Relaxed structures: Co3Si

In Co3Si, one Co atom in 18 was replaced by Li, Ag or Sb. All runs used one cell of 24 atoms, in which the atoms and the lattice relaxed.

Li substituting for Co in Co3Si (P63/mmc), 1 in 18, relaxed in r2SCAN (our DFT code):
24
Lattice="2.4701 -4.2039 -3.91 -4.9389 0 -3.9093 2.4701 4.2039 -3.91" pbc="T T T"
Co -1.237 -0.724 -8.798
Co 1.249 -0.727 -8.809
Co 0 1.37 -8.774
Si 2.517 -1.384 -6.851
Co -1.239 -3.465 -6.843
Si -2.516 -1.384 -6.834
Li 0.001 -1.347 -6.842
Co -1.252 0.706 -6.845
Co 1.253 0.706 -6.839
Co 3.72 0.716 -6.841
Co -2.466 2.814 -6.849
Si 0.001 2.817 -6.842
Si 0.004 -2.824 -4.871
Co 2.47 -2.815 -4.887
Co -3.705 -0.708 -4.877
Co -1.248 -0.727 -4.875
Co 1.239 -0.724 -4.886
Si -2.472 1.38 -4.903
Co 0.001 1.37 -4.91
Si 2.47 1.389 -4.887
Co 1.237 3.495 -4.897
Co -0.003 -1.39 -2.925
Co -1.229 0.739 -2.931
Co 1.22 0.716 -2.934

Li substituting for Co in Co3Si (P63/mmc), 1 in 18, relaxed in PBEsol (our DFT code):
24
Lattice="2.4648 -4.2047 -3.9042 -4.9293 0 -3.904 2.4648 4.2047 -3.9042" pbc="T T T"
Co -1.235 -0.724 -8.787
Co 1.245 -0.722 -8.795
Co 0.002 1.37 -8.759
Co -1.236 -3.466 -6.834
Si -2.508 -1.388 -6.823
Si 2.508 -1.388 -6.841
Li 0 -1.349 -6.832
Co -1.249 0.702 -6.836
Co 1.249 0.702 -6.828
Co 3.713 0.714 -6.83
Co -2.46 2.815 -6.837
Si 0 2.815 -6.832
Si 0.002 -2.819 -4.865
Co 2.465 -2.816 -4.88
Co -3.697 -0.708 -4.873
Co -1.244 -0.722 -4.869
Co 1.235 -0.724 -4.878
Si -2.467 1.386 -4.895
Co -0.002 1.37 -4.905
Si 2.465 1.393 -4.88
Co 1.232 3.497 -4.887
Co -0.005 -1.39 -2.923
Co -1.229 0.738 -2.926
Co 1.217 0.714 -2.93

Li substituting for Co in Co3Si (P63/mmc), 1 in 18, relaxed in BEEF-vdW (VASP):
24
Lattice="2.5016 -4.2568 -3.9571 -5.0036 0 -3.9574 2.5016 4.2568 -3.9571" pbc="T T T"
Co -1.256 -0.739 -8.901
Co 1.265 -0.738 -8.912
Co -0.002 1.383 -8.879
Co -1.251 -3.498 -6.925
Si -2.55 -1.405 -6.916
Li 0 -1.363 -6.925
Si 2.55 -1.405 -6.934
Co -1.271 0.713 -6.928
Co 1.27 0.713 -6.923
Co 3.765 0.726 -6.922
Co -2.498 2.854 -6.93
Si 0 2.851 -6.925
Si -2.504 1.401 -4.964
Co 0.002 1.383 -4.972
Co 1.248 3.538 -4.956
Si 0.001 -2.855 -4.929
Co 2.502 -2.856 -4.946
Co -3.75 -0.719 -4.937
Co -1.266 -0.738 -4.938
Co 1.256 -0.739 -4.95
Si 2.502 1.41 -4.946
Co -0.004 -1.403 -2.963
Co 1.238 0.726 -2.971
Co -1.251 0.759 -2.968

Li substituting for Co in Co3Si (P63/mmc), 1 in 18, relaxed in HSE06 (our DFT code):
24
Lattice="2.4608 -4.18 -3.891 -4.926 0 -3.8939 2.4608 4.18 -3.891" pbc="T T T"
Co -1.239 -0.711 -8.752
Co 1.241 -0.748 -8.773
Co -0.021 1.356 -8.753
Co -1.251 -3.438 -6.817
Si -2.514 -1.365 -6.814
Si 2.508 -1.365 -6.808
Li -0.003 -1.325 -6.811
Co -1.245 0.716 -6.806
Co 1.24 0.716 -6.816
Co 3.701 0.72 -6.83
Co -2.478 2.795 -6.831
Si -0.003 2.811 -6.811
Si 0 -2.823 -4.859
Co 2.46 -2.798 -4.864
Co 1.234 -0.711 -4.87
Si -2.466 1.357 -4.872
Co 0.016 1.356 -4.869
Si 2.46 1.359 -4.864
Co 1.232 3.473 -4.887
Co -3.698 -0.707 -4.844
Co -1.246 -0.748 -4.849
Co 0.012 -1.385 -2.9
Co -1.215 0.742 -2.914
Co 1.22 0.72 -2.898

Ag substituting for Co in Co3Si (P63/mmc), 1 in 18, relaxed in r2SCAN (our DFT code):
24
Lattice="2.4799 -4.2613 -3.9478 -4.9688 0 -3.9534 2.4799 4.2613 -3.9478" pbc="T T T"
Co -1.268 -0.678 -8.941
Co 1.283 -0.689 -8.938
Co 0.015 1.418 -8.896
Co -1.264 -3.599 -6.944
Si -2.595 -1.413 -6.908
Ag -0.005 -1.408 -6.912
Si 2.585 -1.413 -6.916
Co 3.739 0.725 -6.911
Co -1.267 0.766 -6.935
Co 1.257 0.766 -6.889
Co -2.474 2.845 -6.916
Si -0.005 2.835 -6.912
Si -2.499 1.35 -5.013
Si 0.008 -2.911 -4.863
Co 2.479 -2.833 -4.935
Co -3.752 -0.732 -4.947
Co -1.293 -0.689 -4.886
Co 1.257 -0.678 -4.883
Co -0.025 1.418 -4.928
Si 2.479 1.418 -4.935
Co 1.261 3.529 -4.929
Co -0.016 -1.417 -2.96
Co 1.22 0.725 -2.959
Co -1.226 0.662 -2.932

Ag substituting for Co in Co3Si (P63/mmc), 1 in 18, relaxed in PBEsol (our DFT code):
24
Lattice="2.4769 -4.2577 -3.9408 -4.9629 0 -3.9465 2.4769 4.2577 -3.9408" pbc="T T T"
Co -1.267 -0.68 -8.929
Co 1.28 -0.689 -8.924
Co 0.016 1.414 -8.879
Co -1.263 -3.592 -6.933
Si -2.585 -1.412 -6.894
Ag -0.005 -1.402 -6.9
Si 2.575 -1.412 -6.906
Co 3.735 0.725 -6.9
Co -1.266 0.763 -6.923
Co 1.255 0.763 -6.876
Co -2.472 2.843 -6.903
Si -0.005 2.831 -6.9
Si -2.493 1.354 -4.999
Si 0.006 -2.903 -4.859
Co 2.476 -2.834 -4.926
Co -3.746 -0.732 -4.939
Co -1.291 -0.689 -4.876
Co 1.256 -0.68 -4.87
Co -0.026 1.414 -4.92
Si 2.476 1.417 -4.926
Co 1.259 3.526 -4.919
Co -0.016 -1.415 -2.955
Co 1.217 0.725 -2.953
Co -1.225 0.666 -2.925

Ag substituting for Co in Co3Si (P63/mmc), 1 in 18, relaxed in BEEF-vdW (VASP):
24
Lattice="2.5133 -4.3171 -3.9958 -5.0374 0 -4.0026 2.5133 4.3171 -3.9958" pbc="T T T"
Co -1.29 -0.69 -9.054
Co 1.305 -0.699 -9.049
Co 0.017 1.433 -9.006
Co -1.28 -3.644 -7.033
Si -2.63 -1.431 -6.991
Ag -0.006 -1.421 -6.997
Si 2.618 -1.431 -7.003
Co 3.789 0.738 -6.996
Co -1.289 0.78 -7.023
Co 1.276 0.78 -6.971
Co -2.511 2.883 -6.998
Si -0.006 2.869 -6.997
Si -2.532 1.369 -5.074
Co 2.512 -2.872 -4.995
Co -3.803 -0.747 -5.009
Co -0.03 1.433 -4.988
Si 2.512 1.436 -4.995
Co 1.277 3.57 -4.989
Si 0.006 -2.948 -4.923
Co -1.317 -0.699 -4.944
Co 1.278 -0.69 -4.939
Co -0.015 -1.434 -2.999
Co -1.246 0.673 -2.964
Co 1.236 0.738 -2.994

Ag substituting for Co in Co3Si (P63/mmc), 1 in 18, relaxed in HSE06 (our DFT code):
24
Lattice="2.4588 -4.2486 -3.9326 -4.946 0 -3.9504 2.4588 4.2486 -3.9326" pbc="T T T"
Co 1.258 -0.675 -8.918
Co -1.269 -0.646 -8.922
Co -0.009 1.435 -8.904
Co -1.283 -3.615 -6.954
Si -2.602 -1.406 -6.913
Ag -0.017 -1.424 -6.892
Si 2.569 -1.406 -6.872
Co 3.7 0.719 -6.91
Co -1.252 0.771 -6.907
Co 1.218 0.771 -6.877
Co -2.467 2.814 -6.91
Si -0.017 2.833 -6.892
Si -2.49 1.335 -5.002
Si -0.002 -2.914 -4.851
Co 2.456 -2.803 -4.917
Co -3.741 -0.732 -4.944
Co -1.291 -0.675 -4.867
Co 1.236 -0.646 -4.863
Co -0.024 1.435 -4.881
Si 2.456 1.394 -4.917
Co 1.249 3.517 -4.908
Co -0.025 -1.435 -2.943
Co -1.209 0.633 -2.899
Co 1.213 0.719 -2.924

Sb substituting for Co in Co3Si (P63/mmc), 1 in 18, relaxed in r2SCAN (our DFT code):
24
Lattice="2.502 -4.256 -3.9795 -5.0007 0 -3.9774 2.502 4.256 -3.9795" pbc="T T T"
Co -1.276 -0.745 -9
Co 1.304 -0.72 -9.015
Co 0.019 1.38 -8.955
Co -1.246 -3.47 -6.989
Si 2.704 -1.451 -6.998
Sb 0.002 -1.274 -6.963
Co 3.776 0.717 -6.957
Co -1.29 0.784 -7.001
Si 0.002 2.843 -6.963
Co -2.475 2.88 -6.981
Si -2.7 -1.451 -6.928
Co 1.294 0.784 -6.924
Si -2.507 1.305 -5.119
Co 2.502 -2.879 -4.974
Co -3.76 -0.727 -4.958
Co -0.015 1.38 -4.971
Si 2.502 1.405 -4.974
Co 1.262 3.529 -4.988
Co -1.3 -0.72 -4.911
Co 1.28 -0.745 -4.925
Si 0.009 -2.951 -4.827
Co -0.023 -1.376 -2.965
Co 1.229 0.717 -2.991
Co -1.252 0.786 -2.957

Sb substituting for Co in Co3Si (P63/mmc), 1 in 18, relaxed in PBEsol (our DFT code):
24
Lattice="2.5015 -4.2536 -3.9725 -4.9971 0 -3.9688 2.5015 4.2536 -3.9725" pbc="T T T"
Co -1.274 -0.744 -8.984
Co 1.307 -0.718 -8.996
Co 0.026 1.375 -8.934
Co -1.239 -3.468 -6.974
Si 2.705 -1.454 -6.988
Co -1.293 0.782 -6.993
Co -2.47 2.882 -6.963
Si -2.698 -1.454 -6.911
Sb 0.003 -1.268 -6.95
Co 3.776 0.714 -6.94
Co 1.3 0.782 -6.906
Si 0.003 2.835 -6.95
Si -2.506 1.307 -5.11
Co 2.502 -2.878 -4.965
Co -0.019 1.375 -4.965
Si 2.502 1.411 -4.965
Co 1.263 3.528 -4.978
Co -3.758 -0.726 -4.949
Co -1.3 -0.718 -4.904
Co 1.281 -0.744 -4.915
Si 0.012 -2.947 -4.817
Co -0.024 -1.372 -2.964
Co 1.228 0.714 -2.99
Co -1.255 0.785 -2.952

Sb substituting for Co in Co3Si (P63/mmc), 1 in 18, relaxed in BEEF-vdW (VASP):
24
Lattice="2.5376 -4.3097 -4.0257 -5.0716 0 -4.0234 2.5376 4.3097 -4.0257" pbc="T T T"
Co -1.298 -0.755 -9.102
Co 1.33 -0.731 -9.116
Co 0.024 1.395 -9.058
Co -1.254 -3.511 -7.068
Si 2.743 -1.475 -7.078
Co -1.315 0.799 -7.086
Co -2.509 2.92 -7.056
Si -2.739 -1.475 -7.009
Sb 0.002 -1.277 -7.044
Co 3.825 0.725 -7.034
Co 1.319 0.799 -7.001
Si 0.002 2.874 -7.044
Si -2.545 1.322 -5.176
Co 2.538 -2.917 -5.032
Co 1.302 -0.755 -4.985
Co -3.813 -0.742 -5.015
Co -1.325 -0.731 -4.971
Co -0.02 1.395 -5.029
Si 2.538 1.428 -5.032
Co 1.28 3.567 -5.047
Si 0.012 -2.987 -4.886
Co -0.024 -1.39 -3.006
Co 1.251 0.725 -3.03
Co -1.279 0.798 -2.993

Sb substituting for Co in Co3Si (P63/mmc), 1 in 18, relaxed in HSE06 (our DFT code):
24
Lattice="2.4786 -4.2316 -3.964 -4.9885 0 -3.9837 2.4786 4.2316 -3.964" pbc="T T T"
Co -1.284 -0.742 -8.987
Co 1.263 -0.719 -9.009
Co 0.001 1.371 -8.963
Co -1.271 -3.438 -7.012
Si 2.689 -1.438 -6.962
Co -1.289 0.782 -6.982
Co -2.478 2.862 -6.995
Si -2.726 -1.438 -6.935
Sb -0.018 -1.262 -6.948
Co 3.733 0.724 -6.948
Co 1.253 0.782 -6.915
Si -0.018 2.838 -6.948
Si -2.496 1.282 -5.123
Co 2.476 -2.86 -4.957
Co -3.755 -0.724 -4.966
Si 2.476 1.364 -4.957
Co 1.24 3.508 -4.967
Co -1.299 -0.719 -4.888
Co 1.248 -0.742 -4.91
Co -0.037 1.371 -4.934
Si -0.019 -2.949 -4.81
Co 1.218 0.724 -2.965
Co -0.037 -1.37 -2.937
Co -1.244 0.793 -2.921
